Relaxed structures from a DFT study of Ru on Ba's site in BaTiO3 (P4mm)

They can include metastable forms and reference structures, such as a clean host or a free molecule. Learned potentials proposed many of the starting structures, and made any amorphous part.

A periodic cell (Ba11O36RuTi12, charge +2, net moment 4 μB), relaxed in HSE06:
60
Lattice="-3.972 -7.944 -4.1134 3.972 -7.944 4.1134 -7.944 3.972 4.1134" pbc="T T T"
Ti -5.868 -6.057 -2.226
O -1.963 -11.939 -1.991
O -3.947 -9.951 -1.987
O -5.974 -7.92 -1.986
O -1.944 -7.94 -1.998
O -7.964 -5.938 -1.985
O -3.957 -5.92 -2
O -1.961 -3.94 -2.009
Ba -3.976 -7.94 -0.078
Ba -0.04 -11.929 -0.034
Ba -7.944 -3.99 -0.022
Ba -4.002 -4 -0.02
Ba -0.043 -3.97 -0.027
O -2.021 -13.87 0.131
O -9.9 -5.998 0.129
O -1.99 -5.973 0.124
O -5.963 -1.971 0.143
O -2.019 -2.014 0.095
O -5.979 -9.95 0.244
O -1.997 -9.918 0.158
O -5.962 -5.974 0.153
Ti -1.995 -9.978 1.94
Ti -2.062 -6.009 1.91
Ti -10.04 -5.884 1.886
Ti -6.043 -5.936 1.935
Ti -9.98 -2.074 1.891
Ti -6.012 -2.017 1.924
Ti -1.995 -1.984 1.854
Ti 1.875 -10.057 1.976
Ti -5.845 -9.806 2.013
Ti 1.858 -5.832 1.982
O -1.968 -11.859 2.118
O -3.988 -9.942 2.138
O 0.024 -9.9 2.105
O -5.977 -7.962 2.15
O -1.981 -7.92 2.131
O -7.897 -5.954 2.123
O -3.943 -5.965 2.104
O 0.033 -5.979 2.119
O -5.949 -3.967 2.091
O -1.96 -3.951 2.094
O -7.908 -1.986 2.116
O -3.943 -1.961 2.095
O -5.977 0.023 2.131
O -6.101 -11.915 2.319
O -7.934 -10.078 2.318
O 2.142 -7.939 2.303
Ba -3.954 -3.954 3.849
Ba 0.012 -7.96 4.087
Ba -3.948 -7.912 4.093
Ba -7.957 -3.972 4.069
Ba -0.026 -3.961 4.079
Ba -3.96 -0.028 4.084
O -5.912 -9.895 4.249
O -5.922 -5.922 4.306
O -2.006 -5.92 4.333
O -5.923 -2.015 4.31
Ti -1.848 -6.071 6.114
O -3.974 -5.809 6.415
Ru -3.974 -3.977 6.949

A periodic cell (Ba11O36RuTi12, charge +1, net moment 1 μB), relaxed in HSE06:
60
Lattice="-3.972 -7.944 -4.1134 3.972 -7.944 4.1134 -7.944 3.972 4.1134" pbc="T T T"
Ti -2.151 -9.851 -2.167
Ti -5.864 -6.039 -2.201
O -2.008 -11.884 -2.06
O -1.951 -7.916 -1.962
O -7.998 -5.881 -1.978
O -3.963 -5.927 -1.978
O -2.002 -3.959 -2.002
O -5.973 -7.876 -1.94
O -3.925 -9.886 -1.835
Ba -0.061 -11.906 -0.053
Ba -8.023 -3.986 -0.052
Ba -4.012 -7.939 0.015
Ba -0.045 -7.943 -0.039
Ba -0.022 -4.058 -0.023
Ba -3.993 -3.99 -0.013
O -5.946 -5.935 0.147
O -5.961 -1.979 0.121
O -1.651 -1.82 0.101
O -1.996 -13.859 0.151
O -5.978 -9.947 0.184
O -1.969 -9.918 0.161
O -1.979 -5.967 0.151
Ti -6.067 -5.958 1.935
Ti -10.033 -2.045 1.892
Ti -6.052 -2.031 1.913
Ti -1.972 -1.993 1.942
Ti -2.091 -9.999 1.972
Ti -6.11 -9.901 1.987
Ti -2.052 -6.03 1.956
O -7.939 -5.943 2.03
O -3.824 -1.979 2.002
O -1.945 -11.866 2.13
O -3.958 -9.986 2.123
O -7.921 -9.766 2.093
O -5.931 -7.919 2.127
O -1.988 -7.913 2.135
O 0.127 -6.049 2.102
O -3.906 -5.925 2.125
O -5.942 -3.94 2.101
O -1.887 -3.9 2.061
O -7.896 -1.973 2.082
O -5.903 0.018 2.112
O 0.088 -9.861 2.152
Ba -3.97 -3.963 4.033
Ba -3.995 -7.955 4.052
Ba 0.088 -7.968 4.056
Ba 0.009 -3.977 4.054
Ba -3.977 -0.003 4.061
O -5.959 -9.904 4.243
O -5.994 -5.935 4.222
O -1.932 -5.936 4.217
O -5.909 -2.021 4.249
O -6.276 2.149 4.209
Ti -6.056 -6.043 6.023
Ti -1.873 -6.046 6.006
Ti -5.957 -1.945 6.059
O -3.954 -6.07 6.164
O -5.584 -4.004 6.36
O -2.324 -4.008 6.356
Ru -3.969 -4.71 7.463

A periodic cell (Ba11O36RuTi12), relaxed in HSE06:
60
Lattice="-3.972 -7.944 -4.1134 3.972 -7.944 4.1134 -7.944 3.972 4.1134" pbc="T T T"
Ti -2.155 -9.849 -2.176
Ti -5.889 -6.022 -2.185
O -2.01 -11.876 -2.04
O -8.005 -5.889 -1.962
O -3.975 -5.929 -1.967
O -2.016 -3.975 -1.993
O -5.982 -7.886 -1.929
O -1.952 -7.913 -1.95
O -3.935 -9.905 -1.811
Ba -0.057 -11.895 -0.038
Ba -4.012 -7.935 0.022
Ba -0.042 -7.938 -0.027
Ba -8.025 -3.976 -0.048
Ba -3.988 -3.969 -0.015
O -5.954 -1.974 0.126
O -1.688 -1.841 0.116
O -2.012 -13.853 0.168
O -5.976 -9.936 0.199
O -1.958 -9.909 0.18
O -1.981 -5.963 0.157
O -5.948 -5.93 0.156
Ti -10.044 -2.021 1.899
Ti -6.049 -2.006 1.923
Ti -1.965 -1.964 1.933
Ti -2.077 -9.972 1.987
Ti -6.118 -9.92 1.999
Ti -6.064 -5.953 1.952
Ti -2.044 -5.986 1.964
O -7.94 -5.934 2.038
O -3.82 -1.988 2.02
O -1.945 -11.87 2.142
O -3.947 -9.971 2.131
O -7.926 -9.75 2.083
O -5.93 -7.901 2.138
O -1.981 -7.913 2.143
O 0.118 -6.033 2.103
O -3.906 -5.921 2.13
O -5.94 -3.937 2.112
O -1.887 -3.931 2.076
O -7.894 -1.972 2.088
O -5.887 -0.004 2.12
O 0.105 -9.863 2.165
Ba 0.068 -7.954 4.063
Ba -3.995 -7.943 4.058
Ba -3.972 -3.966 4.051
Ba 0.005 -3.97 4.076
Ba -7.967 -0.055 4.071
Ba -3.988 0.005 4.069
O -5.96 -9.896 4.245
O -6.006 -5.925 4.222
O -1.918 -5.933 4.223
O -5.917 -2.006 4.248
O -6.232 2.114 4.218
Ti -6.004 -5.999 6.036
Ti -1.931 -6.012 6.025
O -3.952 -6.132 6.068
Ti -5.962 -1.959 6.061
O -5.641 -3.977 6.325
O -2.269 -3.988 6.32
Ru -3.967 -4.731 7.46

A periodic cell (Ba11O36RuTi12, charge -1, net moment 1 μB), relaxed in HSE06:
60
Lattice="-3.972 -7.944 -4.1134 3.972 -7.944 4.1134 -7.944 3.972 4.1134" pbc="T T T"
Ti -5.972 -6.018 -2.204
O -2.026 -11.899 -1.97
O -3.972 -9.944 -1.966
O -5.963 -7.953 -1.975
O -1.942 -7.945 -1.969
O -7.901 -5.99 -1.974
O -3.946 -5.927 -1.967
O -1.968 -3.946 -1.997
Ba -0.04 -11.898 0.017
Ba -4.017 -7.976 -0.03
Ba -7.937 -3.998 0.004
Ba -3.994 -3.98 -0.04
O -5.968 -5.987 0.148
O -1.966 -5.987 0.108
O -5.958 -1.961 0.11
O -2.006 -2.019 0.098
O -2.058 -13.841 0.156
O -6.013 -9.968 0.247
O -1.995 -9.915 0.164
O -9.876 -6.013 0.155
Ti -1.964 -1.93 1.847
Ti -6.036 -6.031 1.944
Ti -2.009 -5.987 1.896
Ti -10.026 -5.918 1.907
Ti -10.031 -2.072 1.904
Ti -6.013 -1.988 1.911
Ti -2.078 -9.95 1.966
O -1.964 -11.891 2.139
Ti -6.073 -10.006 2.054
O -3.932 -9.914 2.138
O 0.069 -9.897 2.117
O -5.957 -7.905 2.149
O -1.958 -7.924 2.126
O -7.922 -5.961 2.136
O -3.928 -5.986 2.071
O 0.018 -5.98 2.115
O -1.941 -3.986 2.071
O -5.967 -3.947 2.079
O -7.897 -1.977 2.109
O -3.935 -1.962 2.065
O -5.94 -0.008 2.121
O -5.831 -11.958 2.24
O 2.078 -7.911 2.212
O -7.993 -9.781 2.288
Ba -3.971 -3.968 3.767
Ba -3.992 -7.93 4.078
Ba 0.018 -7.941 4.07
Ba -7.928 -3.983 4.08
Ba -0.046 -3.961 4.084
Ba -7.955 0.002 4.084
Ba -3.982 -0.042 4.078
O -5.913 -9.895 4.251
O -5.913 -5.928 4.283
O -1.994 -5.945 4.308
O -5.929 -1.987 4.297
Ti -6.002 -6.012 6.098
Ti -1.99 -6.001 6.108
Ti -6.005 -1.924 6.103
O -3.919 -5.974 6.366
Ru -3.858 -3.889 6.634

A periodic cell (Ba11O36RuTi12, charge -2), relaxed in HSE06:
60
Lattice="-3.972 -7.944 -4.1134 3.972 -7.944 4.1134 -7.944 3.972 4.1134" pbc="T T T"
Ti -5.959 -6.009 -2.204
O -2.005 -11.899 -1.971
O -3.972 -9.95 -1.967
O -5.972 -7.952 -1.968
O -1.938 -7.952 -1.958
O -7.914 -5.981 -1.987
O -3.965 -5.933 -1.96
O -1.991 -3.984 -1.985
Ba -3.977 -3.975 -0.054
Ba -0.008 -11.894 0.019
Ba -3.99 -7.967 -0.036
Ba -7.939 -3.983 0.005
O -2.043 -13.846 0.146
O -9.873 -6.013 0.145
O -5.973 -5.986 0.136
O -1.966 -5.989 0.124
O -5.974 -1.963 0.118
O -2.01 -2.016 0.106
O -5.985 -9.953 0.218
O -1.992 -9.919 0.163
Ti -6.001 -6.011 1.929
Ti -1.961 -5.983 1.914
Ti -9.991 -5.928 1.906
Ti -10.008 -2.031 1.908
Ti -6 -1.956 1.918
Ti -1.934 -1.924 1.856
Ti -6.025 -9.997 2.023
Ti -2.016 -9.948 1.966
O -1.98 -11.904 2.134
O -3.941 -9.909 2.136
O -0.001 -9.928 2.131
O -5.956 -7.91 2.141
O -1.973 -7.926 2.134
O -7.922 -5.963 2.133
O -3.955 -5.988 2.065
O -0.016 -5.964 2.123
O -5.977 -3.963 2.069
O -1.943 -3.974 2.059
O -7.912 -1.988 2.125
O -3.957 -1.952 2.056
O -5.958 -0.023 2.128
O -5.829 -11.921 2.27
O -7.953 -9.817 2.277
O 1.92 -7.94 2.261
Ba -3.96 -3.96 3.743
Ba -3.991 -7.92 4.081
Ba -0.016 -7.928 4.107
Ba -7.921 -3.985 4.078
Ba -0.019 -3.967 4.078
Ba -7.937 -0.021 4.102
Ba -3.986 -0.029 4.073
O -5.905 -9.882 4.258
O -5.923 -5.921 4.302
O -2.012 -5.924 4.309
O -5.922 -2.015 4.313
Ti -5.937 -5.937 6.121
Ti -2.032 -5.906 6.121
Ti -5.919 -2.007 6.127
O -3.969 -6.041 6.373
Ru -3.938 -3.955 6.475

A periodic cell (Ba11O36RuTi12, net moment 2 μB), relaxed in HSE06:
60
Lattice="-3.972 -7.944 -4.1134 3.972 -7.944 4.1134 -7.944 3.972 4.1134" pbc="T T T"
Ru -3.957 -7.944 -2.72
Ti -6.041 -5.906 -2.267
O -5.916 -7.951 -2.091
O -3.959 -5.988 -2.097
O -1.988 -11.872 -2.019
O -7.885 -5.963 -2.022
O -1.985 -4.013 -2.017
Ba -7.959 -3.98 -0.065
Ba -3.99 -4.02 -0.063
O -2.052 -13.822 0.065
O -9.845 -6.028 0.065
O -2.051 -2.067 0.072
O -5.94 -2.004 0.139
O -5.949 -9.919 0.196
O -1.985 -9.916 0.158
O -5.948 -5.959 0.162
O -1.99 -5.965 0.161
Ba -3.997 -7.964 0.254
Ti -2.044 -2.041 1.841
Ti -1.992 -9.937 1.95
Ti -9.871 -6.029 1.85
Ti -1.946 -5.957 1.95
Ti -5.973 -1.98 1.927
Ti -9.892 -1.925 1.853
Ti -6.046 -10.008 2.004
Ti -5.956 -5.956 1.954
O -9.947 -3.971 2.022
O 0.006 -1.96 2.014
O -5.927 -11.92 2.09
O -1.957 -11.936 2.103
O -7.948 -9.899 2.079
O -3.921 -9.94 2.136
O 0.01 -9.939 2.117
O -5.962 -7.9 2.142
O -1.968 -7.932 2.136
O 1.948 -7.938 2.071
O -7.959 -5.935 2.108
O -3.965 -5.937 2.134
O -0.012 -5.941 2.108
O -5.953 -3.957 2.135
O -1.97 -3.945 2.111
O -7.946 -1.999 2.096
O -3.939 -1.988 2.099
O -5.947 -0.034 2.105
Ba -7.943 -7.947 4.054
Ba -3.961 -7.914 4.071
Ba -0.002 -7.926 4.068
Ba -7.965 -3.968 4.065
Ba -3.981 -3.97 4.077
Ba -0.029 -3.929 4.065
Ba -7.929 0.006 4.053
Ba -3.937 -0.027 4.054
O -5.887 -9.868 4.187
O -5.972 -5.943 4.278
O -1.977 -5.942 4.277
O -5.959 -1.984 4.276
Ti -5.975 -5.896 6.08
Ti -2.09 -5.92 6.091
Ti -5.927 -2.048 6.083
O -3.962 -5.994 6.182

A periodic cell (Ba11O36RuTi12, charge +2), relaxed in HSE06:
60
Lattice="-3.972 -7.944 -4.1134 3.972 -7.944 4.1134 -7.944 3.972 4.1134" pbc="T T T"
Ti -5.873 -6.034 -2.173
O -1.937 -7.929 -1.968
O -8.01 -5.888 -1.973
O -3.957 -5.906 -1.967
O -1.959 -3.921 -1.956
O -3.899 -9.934 -1.859
O -5.952 -7.884 -1.859
Ba -0.05 -11.985 -0.04
Ba -3.984 -7.945 0.001
Ba -7.996 -3.99 -0.022
Ba -4.004 -3.993 0.013
O -1.529 -1.534 0.047
O -1.985 -5.974 0.137
O -5.979 -1.982 0.137
O -2.017 -13.948 0.182
O -6.019 -9.999 0.229
O -1.964 -9.933 0.198
O -9.987 -5.99 0.162
O -5.959 -5.946 0.185
Ti -2.047 -6.009 1.93
Ti -10.021 -5.871 1.92
Ti -10.016 -2.065 1.924
Ti -6.057 -2 1.932
O -3.795 -1.922 1.948
Ti -1.912 -1.895 1.885
Ti -1.99 -10.005 1.973
Ti -5.929 -9.89 2.013
Ti -6.062 -5.912 1.97
O -1.909 -3.85 1.97
O -1.97 -11.881 2.132
O -4.045 -10.011 2.134
O -9.853 -8.011 2.125
O -6.049 -8.036 2.126
O -1.994 -7.919 2.134
O -3.923 -5.955 2.123
O 0.069 -5.996 2.08
O -7.917 -5.941 2.106
O -5.936 -3.957 2.119
O -7.887 -1.98 2.122
O -5.981 0.043 2.082
O 0.033 -9.909 2.158
Ba 0.013 -3.974 4.047
Ba -3.935 -3.94 3.959
Ba -3.969 -7.942 4.056
Ba 0.024 -7.941 4.067
Ba -7.968 -3.966 4.084
Ba -7.962 0.022 4.069
Ba -3.97 0.015 4.058
O -5.998 -6.007 4.2
O -1.954 -5.888 4.247
O -5.882 -1.965 4.22
O -5.917 -9.882 4.29
Ti -6.057 -6.074 5.988
Ti -1.894 -6.027 6.044
Ti -6.033 -1.902 6.024
O -4.009 -5.83 6.198
O -5.822 -4.005 6.204
O -2.343 -4.05 6.477
O -4.038 -2.351 6.476
Ru -4.182 -4.192 7.22

A periodic cell (Ba11O36RuTi12, charge +6, net moment 2 μB), relaxed in HSE06:
60
Lattice="-3.972 -7.944 -4.1134 3.972 -7.944 4.1134 -7.944 3.972 4.1134" pbc="T T T"
O -4.104 -6.275 -2.315
O -3.952 -9.988 -1.856
O -1.873 -7.985 -1.843
Ti -6.068 -5.958 -1.8
Ti -2.07 -9.839 -1.718
Ba -0.003 -12.006 0.023
Ba -4.018 -7.895 0.018
Ba -0.016 -7.891 0.048
O -5.966 -5.963 -0.008
Ba -8.028 -3.987 0.009
Ba -3.979 -3.956 -0.001
Ba -0.046 -3.9 -0.019
O -5.985 -2.013 0.015
O -1.959 -9.977 0.056
O -2.029 -5.926 0.084
O -1.97 -1.997 0.119
O -5.969 -9.945 0.179
O -10.988 -4.945 0.181
O -0.722 -14.529 0.531
Ti -5.898 -9.82 1.941
Ti -2.109 -5.843 1.91
Ti -9.767 -2.086 1.948
Ti -5.91 -2.056 1.914
Ti -1.886 -1.865 1.904
O -1.956 -12.114 1.998
Ti 1.87 -10.042 1.971
O -7.934 -5.981 2.02
O -4.096 -1.996 2.034
O 2.001 -11.84 2.08
O -3.96 -10.009 2.089
O 0.06 -9.895 2.098
Ti -2.055 -9.835 2.128
O -2.003 -8.068 2.079
O -9.869 -7.98 2.078
O -5.997 -7.958 2.103
O -3.959 -5.966 2.071
O 0.15 -6.031 2.141
O -6.009 -3.979 2.05
O -1.977 -4.027 2.092
O -7.96 -1.974 2.098
O -6.065 0.108 2.112
O -4.051 1.998 2.087
Ti -6.101 -5.923 2.157
O -2.138 -0.097 2.201
O 2.264 -7.86 2.426
Ba -3.96 -3.941 3.944
Ba 0.078 -7.974 4.093
Ba -4.008 -7.943 4.066
O -1.984 -5.984 4.141
O -5.996 -5.917 4.143
Ba -0.032 -3.973 4.09
Ba -3.989 -0.041 4.098
O -5.948 -2.002 4.155
O -5.887 -9.931 4.294
Ti -1.958 -6.054 5.881
Ti -6.015 -1.879 5.919
O -3.982 -5.654 6.214
O -2.185 -3.954 6.318
O -3.927 -2.203 6.311
Ru -3.891 -3.976 7.263

A periodic cell (Ba11O36RuTi12, charge +6), relaxed in DD-RSH-CAM:
60
Lattice="-3.972 -7.944 -4.1134 3.972 -7.944 4.1134 -7.944 3.972 4.1134" pbc="T T T"
O -3.775 -8.205 -3.714
O -4.135 -6.006 -2.097
O -3.865 -10.049 -1.962
O -1.894 -8.038 -1.92
Ti -6.11 -5.815 -1.772
Ti -1.995 -9.885 -1.684
Ba -4.012 -7.914 -0.042
Ba 0.015 -7.92 0.018
Ba -3.938 -3.959 -0.017
Ba -0.053 -3.973 -0.04
Ba -8.019 -3.945 0.045
O -5.97 -1.977 0.027
O -1.967 -9.992 0.079
O -6 -5.983 0.112
O -2.003 -5.982 0.073
O -1.979 -2.044 0.103
O -5.952 -10.016 0.216
O -1.024 -14.072 0.875
Ti -2.1 -5.914 1.886
Ti -9.773 -2.077 1.931
Ti -5.889 -2.032 1.9
Ti -1.824 -1.893 1.869
Ti -5.85 -9.832 1.968
O -7.945 -5.996 2.046
Ti -6.074 -5.919 2.002
O -5.999 -4.005 2.039
O -4.089 -2.029 2.02
O -3.965 -9.973 2.111
O 0.05 -9.926 2.09
O -1.979 -8.059 2.078
O -9.819 -8.025 2.082
O -6.002 -8 2.093
O 0.2 -6.061 2.122
O -3.957 -5.995 2.051
O -1.945 -4.091 2.073
O -7.967 -2.006 2.082
O -9.887 0.028 2.077
O -6.016 0.062 2.09
O -4.028 1.981 2.076
O -2.065 -11.973 2.188
Ti -2.028 -9.839 2.15
O -2.084 -0.174 2.225
Ba -3.955 -3.974 3.83
Ba -4.013 -7.942 4.049
Ba -7.896 -7.985 4.121
Ba 0.154 -8.002 4.075
O -1.951 -6.021 4.099
Ba -0.029 -3.975 4.059
O -5.923 -2.005 4.121
Ba -3.933 -0.096 4.07
O -5.953 -5.941 4.214
O -5.889 -9.938 4.287
Ti -1.911 -6.108 5.823
Ti -5.993 -1.899 5.882
Ti -6.072 -6.101 6.042
O -3.901 -5.774 6.265
O -2.15 -4.082 6.322
O -5.65 -3.97 6.358
O -3.925 -2.285 6.358
Ru -3.891 -4.056 7.067

A periodic cell (Ba11O36RuTi12, charge +5, net moment 1 μB), relaxed in DD-RSH-CAM:
60
Lattice="-3.972 -7.944 -4.1134 3.972 -7.944 4.1134 -7.944 3.972 4.1134" pbc="T T T"
O -3.905 -8.053 -3.664
Ti -5.777 -6.144 -2.211
O -3.833 -9.984 -2.082
O -5.967 -7.958 -1.972
O -3.922 -5.972 -1.971
O -1.885 -8.066 -1.946
Ti -1.767 -9.932 -1.669
Ba -3.939 -7.964 -0.025
Ba -3.929 -4.079 -0.037
Ba -7.92 -4.042 -0.017
O -1.9 -9.977 0.094
O -2.035 -2.07 0.07
O -5.947 -2.006 0.051
O -1.995 -13.862 0.168
O -5.939 -9.965 0.228
O -5.943 -6.012 0.167
O -1.923 -6 0.15
Ti -2.083 -2.048 1.825
Ti -1.99 -6.104 1.933
Ti -5.899 -5.981 1.921
Ti -9.896 -2.14 1.916
Ti -5.991 -2.065 1.885
Ti -5.811 -9.847 1.975
O -3.964 -1.988 2.049
O -1.935 -11.847 2.134
Ti -1.936 -10.061 2.138
O -3.935 -9.991 2.106
O 0.05 -9.923 2.103
O -5.961 -8.007 2.133
O -9.877 -7.914 2.084
O -1.947 -7.932 2.096
O -7.921 -6.007 2.093
O -3.954 -5.991 2.076
O 0.112 -6.009 2.103
O -5.932 -3.977 2.058
O -1.888 -3.885 2.096
O -7.865 -2.045 2.1
O -9.853 -0.018 2.09
O -6.004 0.032 2.098
O -4.089 2.005 2.152
O -7.872 -10.21 2.276
Ba -3.943 -3.97 3.867
Ba -3.908 -0.064 4.042
Ba -3.969 -7.978 4.072
Ba 0.107 -7.978 4.053
O -1.953 -5.97 4.129
Ba -7.826 -3.951 4.147
Ba 0.014 -4.02 4.133
Ba -7.981 -0.06 4.07
Ba -7.858 -8.085 4.153
O -5.842 -9.975 4.294
O -5.906 -5.969 4.302
O -5.875 -1.999 4.313
Ti -1.875 -6.108 5.873
Ti -6.036 -6.135 6.081
Ti -6.024 -1.87 6.081
O -5.651 -3.989 6.349
O -3.901 -5.775 6.371
O -2.173 -4.065 6.366
Ru -3.92 -4.027 7.099

A periodic cell (Ba11O36RuTi12, charge +4), relaxed in DD-RSH-CAM:
60
Lattice="-3.972 -7.944 -4.1134 3.972 -7.944 4.1134 -7.944 3.972 4.1134" pbc="T T T"
O -3.881 -8.029 -3.682
Ti -5.752 -6.139 -2.195
O -3.841 -10.029 -1.979
O -5.969 -7.948 -1.968
O -3.934 -5.95 -1.957
Ti -1.944 -9.923 -1.698
Ba -3.944 -7.95 -0.033
Ba -3.895 -4.051 -0.003
Ba -7.928 -4.028 -0.019
O -5.955 -1.994 0.025
O -1.919 -9.974 0.071
O -5.956 -6.003 0.14
O -1.953 -2.066 0.121
O -1.993 -13.87 0.175
O -5.936 -9.968 0.202
O -1.927 -5.993 0.15
Ti -2.026 -6.108 1.943
Ti -6.002 -5.97 1.9
Ti -9.84 -2.136 1.913
Ti -5.913 -2.059 1.885
Ti -1.8 -2.066 1.867
Ti -5.815 -9.844 1.957
O -7.938 -6.008 2.037
O -5.96 -3.993 2.041
O -4.071 -1.981 2.044
O -1.934 -11.825 2.136
O -3.948 -9.981 2.099
O 0.061 -9.912 2.113
O -9.816 -7.96 2.064
O -5.981 -8.01 2.111
O -1.956 -7.937 2.085
O -3.942 -6.001 2.071
O 0.124 -6.017 2.099
O -1.929 -3.908 2.101
O -7.92 -2.034 2.1
O -9.853 0.015 2.092
O -6.032 0.034 2.092
Ti -1.943 -10.051 2.152
O -9.815 -4.059 2.16
O -4.11 2 2.168
Ba -3.947 -3.968 3.848
Ba -3.915 -0.084 4.02
Ba -7.887 -8.078 4.134
Ba -3.982 -7.98 4.064
Ba 0.143 -8.001 4.08
O -1.948 -5.983 4.123
Ba -7.866 -3.967 4.114
Ba 0.027 -4.03 4.1
Ba -7.96 -0.09 4.072
O -5.851 -9.958 4.272
O -5.921 -5.967 4.286
O -5.889 -2.018 4.286
Ti -1.881 -6.109 5.867
Ti -6.029 -6.121 6.063
Ti -6.021 -1.879 6.068
O -2.168 -4.061 6.348
O -3.895 -5.776 6.363
O -5.649 -3.997 6.351
O -3.898 -2.269 6.367
Ru -3.913 -4.021 7.083

A periodic cell (Ba11O36RuTi12, charge +3, net moment 1 μB), relaxed in DD-RSH-CAM:
60
Lattice="-3.972 -7.944 -4.1134 3.972 -7.944 4.1134 -7.944 3.972 4.1134" pbc="T T T"
Ti -5.858 -6.086 -2.134
O -1.944 -11.993 -2.011
O -1.957 -7.91 -1.999
O -8.019 -5.916 -1.97
O -3.931 -5.912 -1.974
O -1.963 -3.899 -2.003
O -3.902 -9.954 -1.818
O -5.969 -7.886 -1.808
Ba -0.102 -12.015 -0.067
Ba -0.063 -7.92 -0.059
Ba -3.907 -11.969 -0.006
Ba -3.949 -7.927 0.036
Ba -7.989 -4.005 -0.038
Ba -3.987 -4.003 0.036
Ba -0.064 -3.919 -0.023
O -5.964 -1.973 0.147
O -1.038 -1.033 0.109
O -2.022 -13.948 0.227
O -1.95 -9.93 0.227
O -10.006 -5.999 0.164
O -1.973 -5.961 0.162
O -5.949 -5.941 0.165
Ti -10.058 -5.872 1.91
Ti -6.089 -5.877 1.943
Ti -10.031 -2.085 1.878
Ti -6.092 -1.972 1.934
Ti -1.933 -10.025 1.988
Ti -2.029 -6.056 1.955
O -1.916 -3.828 2.043
O -3.8 -1.938 2.027
O -4.088 -10.01 2.12
Ti -5.917 -9.886 2.113
O -6.062 -8.094 2.085
O -1.98 -7.913 2.141
O -3.915 -5.964 2.119
O 0.06 -6.004 2.094
O -7.929 -5.947 2.074
O -5.966 -3.968 2.098
O -7.917 -1.973 2.082
O -6.001 0.027 2.087
O -1.958 -11.855 2.154
O 0.061 -9.903 2.153
Ti -1.976 -1.991 2.393
Ba -3.992 -3.995 3.917
Ba -3.942 -7.956 4.041
Ba 0.082 -7.968 4.114
O -6.028 -6.043 4.087
Ba -4.024 0.042 4.1
O -5.945 -9.899 4.209
O -2.053 -2.075 4.232
O -5.943 -1.965 4.2
O -1.945 -5.923 4.251
Ti -6.071 -6.095 5.833
Ti -1.884 -6.045 6.038
Ti -6.065 -1.899 5.993
O -4.052 -5.85 6.137
O -5.848 -4.037 6.135
O -2.32 -4.058 6.418
O -4.054 -2.32 6.41
Ru -4.185 -4.182 7.099

A periodic cell (Ba11O36RuTi12, charge +2, net moment 4 μB), relaxed in DD-RSH-CAM:
60
Lattice="-3.972 -7.944 -4.1134 3.972 -7.944 4.1134 -7.944 3.972 4.1134" pbc="T T T"
Ti -5.868 -6.057 -2.232
O -1.966 -11.938 -1.99
O -3.948 -9.95 -2.003
O -5.972 -7.922 -2.001
O -1.949 -7.942 -2.007
O -7.961 -5.943 -1.983
O -3.957 -5.93 -2.01
O -1.964 -3.941 -2.008
Ba -3.98 -7.948 -0.082
Ba -0.04 -11.918 -0.028
Ba -7.937 -3.993 -0.024
Ba -4.009 -4.005 -0.035
Ba -0.037 -3.981 -0.034
O -2.027 -13.864 0.136
O -9.896 -6.003 0.133
O -1.992 -5.979 0.126
O -5.962 -1.97 0.148
O -2.023 -2.019 0.09
O -2.003 -9.915 0.167
O -5.959 -5.98 0.163
O -5.977 -9.946 0.27
Ti -1.992 -1.982 1.839
Ti -1.997 -9.977 1.939
Ti -2.059 -6.012 1.901
Ti -10.041 -5.885 1.88
Ti -6.043 -5.937 1.932
Ti -9.981 -2.075 1.886
Ti -6.013 -2.014 1.918
Ti 1.868 -10.059 1.979
Ti -5.841 -9.802 2.027
Ti 1.853 -5.831 1.986
O -1.973 -11.858 2.113
O -3.985 -9.937 2.146
O 0.02 -9.899 2.107
O -1.983 -7.916 2.128
O -7.894 -5.953 2.119
O -3.937 -5.961 2.103
O 0.03 -5.975 2.117
O -5.945 -3.964 2.09
O -1.962 -3.948 2.082
O -7.905 -1.992 2.112
O -3.937 -1.965 2.087
O -5.973 0.019 2.131
O -5.973 -7.957 2.156
O -6.102 -11.917 2.327
O -7.934 -10.077 2.324
O 2.142 -7.937 2.305
Ba -3.946 -3.95 3.842
Ba 0.005 -7.954 4.081
Ba -3.946 -7.905 4.099
Ba -7.955 -3.976 4.068
Ba -0.036 -3.954 4.077
Ba -3.954 -0.035 4.081
O -5.909 -9.892 4.254
O -5.921 -5.919 4.318
O -5.922 -2.015 4.325
O -2.004 -5.919 4.352
Ti -1.844 -6.075 6.122
O -3.976 -5.808 6.419
Ru -3.976 -3.975 6.946
